Relaxed structures: MnFePtNi

One point defect at a time was put into MnFePtNi: Mn vacancy; Ni vacancy; Pt vacancy. The perfect cell has 32 atoms. Its lattice was held, and the atoms relaxed.

A neutral Mn vacancy in MnFePtNi (P4mm), 32-atom cell, spin-polarized, relaxed in PBEsol:
{"group": "I4mm", "cell": {"a": 7.592, "c": 13.975}, "sites": [["Fe", "2a", 0, 0, 0.4918], ["Fe", "2a", 0, 0, 0.9895], ["Fe", "4b", 0, 0.5, 0.4913], ["Fe", "8c", 0.2493, 0.2493, 0.4904], ["Mn", "2a", 0, 0, 0.76], ["Mn", "4b", 0, 0.5, 0.259], ["Mn", "8c", 0.2377, 0.2377, 0.2592], ["Ni", "8d", 0, 0.2502, 0.3787], ["Ni", "8d", 0, 0.2508, 0.8747], ["Pt", "8d", 0, 0.2485, 0.1213], ["Pt", "8d", 0, 0.2502, 0.6254]]}

A neutral Ni vacancy in MnFePtNi (P4mm), 32-atom cell, spin-polarized, relaxed in PBEsol:
{"group": "I4mm", "cell": {"a": 7.592, "c": 13.975}, "sites": [["Fe", "8d", 0, 0.244, 0.4856], ["Fe", "8d", 0, 0.247, 0.9927], ["Mn", "8d", 0, 0.2493, 0.2646], ["Mn", "8d", 0, 0.2496, 0.7574], ["Ni", "2a", 0, 0, 0.877], ["Ni", "4b", 0, 0.5, 0.3782], ["Ni", "8c", 0.2435, 0.2435, 0.8772], ["Pt", "2a", 0, 0, 0.13], ["Pt", "2a", 0, 0, 0.6188], ["Pt", "4b", 0, 0.5, 0.1211], ["Pt", "8c", 0.2496, 0.2496, 0.6223]]}

A neutral Pt vacancy in MnFePtNi (P4mm), 32-atom cell, spin-polarized, relaxed in PBEsol:
{"group": "I4mm", "cell": {"a": 7.592, "c": 13.975}, "sites": [["Fe", "8d", 0, 0.245, 0.9935], ["Fe", "8d", 0, 0.247, 0.4905], ["Mn", "8d", 0, 0.2488, 0.2564], ["Mn", "8d", 0, 0.2509, 0.7597], ["Ni", "2a", 0, 0, 0.3728], ["Ni", "2a", 0, 0, 0.8791], ["Ni", "4b", 0, 0.5, 0.3788], ["Ni", "8c", 0.2498, 0.2498, 0.8776], ["Pt", "2a", 0, 0, 0.6232], ["Pt", "4b", 0, 0.5, 0.1212], ["Pt", "8c", 0.2446, 0.2446, 0.1227]]}
